HfW3Mo2N6 (P-3m1)

The starting structure is that of MoN (P6_3/mmc), with 1/2 of the Mo replaced by W and 1/6 of the Mo replaced by Hf in one ordered arrangement.

How was it computed?
Structure relaxed by PBEsol in the program Quantum ESPRESSO. Relaxed separately: the machine-learned potential MACE-MPA-0.

Computing times, on virtual CPUs of a shared server
Method | k-points | One run
PBEsol (Quantum ESPRESSO) | 12×12×2 | 13 min on 8 CPUs
MACE-MPA-0 | n/a | under 1 s on 1 CPU
One run is the wall time to compute the 12-atom cell from scratch, at fixed geometry with those k-points, plus any analysis of its bands, orbitals and charges, which differs between methods.

A machine-learned potential finds that this structure, once disturbed, distorts and gains at least 13 meV per atom. The density of states is a broadened average over interpolated bands, and can be 20% or more from the value at the Fermi level itself. The k-mesh alone can make changes of about 3% in the density of states, so its trend here is hardly resolved.

Where are the atoms?
{"space_group": "P-3m1 (No. 164)", "abc_angstrom": [2.855, 2.855, 17.219], "angles": [90, 90, 120], "sites": [["N", "2d", 0.3333, 0.6667, 0.2537], ["N", "2d", 0.6667, 0.3333, 0.0895], ["N", "2d", 0.6667, 0.3333, 0.4184], ["Mo", "2c", 0, 0, 0.3358], ["Hf", "1a", 0, 0, 0], ["W", "2c", 0, 0, 0.171], ["W", "1b", 0, 0, 0.5]]}

What does the calculation predict?
Formation energy (eV/atom): PBEsol gives −0.667, MACE-MPA-0 gives −0.430
Volume per atom (Å³): PBEsol gives 10.13, MACE-MPA-0 gives 10.34
Bulk modulus (GPa): MACE-MPA-0 gives 381
Density of states within 0.4 eV of E_F (states/eV per atom): PBEsol gives 0.39

It has no band gap in PBEsol, and the states at the Fermi level are mainly W d and Mo d.

What is known of its stability?
At 0 K, MACE-MPA-0 finds it unstable, with imaginary vibration in a supercell of 48 atoms (down to 71i cm⁻¹).